Orthorhombic SnPb3SSe2Te from first principles

This crystal was derived from Pb4SSe2Te (Pmmm; itself made from Pb2SSe by substitution) by replacing 25% of the Pb by Sn in an ordered pattern, then rearranging the Sn and Pb atoms into a pattern of space group Fmm2.

Method
The geometry is from PBEsol (VASP, 450 eV cutoff) under symmetry constraints. Values from the machine-learned potential PET-OMat-S follow a separate relaxation.

Computing times, on virtual CPUs of a shared server
Method | k-points | One run
PBEsol (VASP) | 4×4×4 | 3.1 min on 4 CPUs
mBJ (VASP) | 4×4×4 | 5.8 min on 1 CPU
HSE06 (VASP) | 2×2×2 | 7.1 min on 2 CPUs
PET-OMat-S | n/a | under 1 s on 1 CPU
One run is the wall time to compute the 16-atom cell from scratch, at fixed geometry with those k-points, plus any analysis of its bands, orbitals and charges, which differs between methods.

The formation energy's elemental references include the S8 molecule.

Structure
data_SnPb3SSe2Te
_symmetry_space_group_name_H-M 'Fmm2'
_symmetry_Int_Tables_number 42
_cell_length_a 8.611
_cell_length_b 12.257
_cell_length_c 17.261
_cell_angle_alpha 90
_cell_angle_beta 90
_cell_angle_gamma 90
loop_
_atom_site_label
_atom_site_fract_x
_atom_site_fract_y
_atom_site_fract_z
S1 0 0.2534 0.2497
Se1 0.2584 0 0.3732
Se2 0.2486 0 0.1247
Te1 0 0.2527 0.4997
Sn1 0 0 0.003
Pb1 0 0 0.4997
Pb2 0.25 0.25 0.3648
Sn2 0 0 0.7507
Pb3 0 0 0.2516
Pb4 0.25 0.25 0.1355

Properties
Method | Formation energy (eV/atom) | Volume per atom (Å³)
PBEsol | −0.455 | 28.47
PET-OMat-S | −0.474 | 30.35

It has no band gap in PBEsol.

Stability
At 0 K, PET-OMat-S finds it unstable, with imaginary vibration at the zone centre (down to 86i cm⁻¹). In PBEsol another ordering, of space group Pmmm, lies 6 meV/atom lower.